Magnetic moments of TaV4Al3 (I4/mcm)

The starting structure is that of Zr4NbGa3 (I4/mcm), with Zr replaced by V, Nb replaced by Ta, and Ga replaced by Al.

VASP relaxed the atoms and the lattice in PBE, with PBE PAW potentials (Al, V_pv, Ta_pv), a 520 eV cutoff, Gaussian smearing of 0.1 eV and 6×6×6 k-points along the computed cell's own vectors. The spins are collinear and spin–orbit coupling is left out, so no moment has an orbital part. An atom's moment is the part within a sphere round it, so the atoms' moments needn't add up to the cell's. In a test, a search of spin orders like the one below ended with antiparallel spins for three in four known antiferromagnets, and with parallel ones for seven in eight ferromagnets.

Computing times, on virtual CPUs of a shared server
Method | k-points | Work | Runs | Total CPU time
PBE (VASP) | 6×6×6 | 1 cell of 16 atoms, relaxed | 5 | 2.8 h
A total includes any relaxation, mostly from another method's geometry, and further runs for band edges, spin states, other properties or references, whose cells and meshes can differ.

The PBE formation energy is against the pure elements, each relaxed by the same method, and has no fitted corrections. In a test on known compounds, such values lay typically 0.05 eV per atom from measured enthalpies, and over 0.18 in one case of ten. It doesn't show whether the crystal is stable against other compounds.

The crystal is tetragonal (I4/mcm). Its 16-atom cell in extended XYZ format, in Å:
16
Lattice="-4.9525 4.9525 2.4598 4.9525 -4.9525 2.4598 4.9525 4.9525 -2.4598" pbc="T T T"
Al 6.695 1.743 0
Al -1.743 3.21 2.46
Al 3.21 1.743 2.46
Al 1.743 3.21 0
Al 0 0 3.69
Al 0 0 1.23
V 2.253 0.683 0
V 2.699 4.27 2.46
V 2.699 5.635 0
V 2.253 -0.683 2.46
V 0.683 7.652 0
V 4.27 -2.699 2.46
V 0.683 2.253 2.46
V 4.27 2.699 0
Ta 0 4.952 1.23
Ta 4.952 0 1.23

Spin moments in μB, in the same order of atoms:
PBE: 0.00 0.00 0.00 0.00 0.00 0.00 0.00 0.00 0.00 0.00 0.00 0.00 0.00 0.00 0.00 0.00

Net spin moment of the 16-atom cell: PBE gives 0.00 μB
Formation energy: PBE gives −0.073 eV/atom
Volume: PBE gives 15.08 Å³ per atom

In PBE the state given has no atom with a moment of 0.1 μB or more, and no gap or one of under 0.1 eV. Its spins started with sizes of 2.5 μB on V. The crystal was first relaxed from a start with parallel spins, and two other patterns of signs were then tried at that geometry. The first state is the one given. The nearest other had antiparallel spins that cancel, and lay within 1 meV per atom of V of it, above or below. So small a difference leaves the true order open. The relaxation kept the symmetry of the atoms and their starting spins. Any distortions of under 0.02 Å were then averaged out.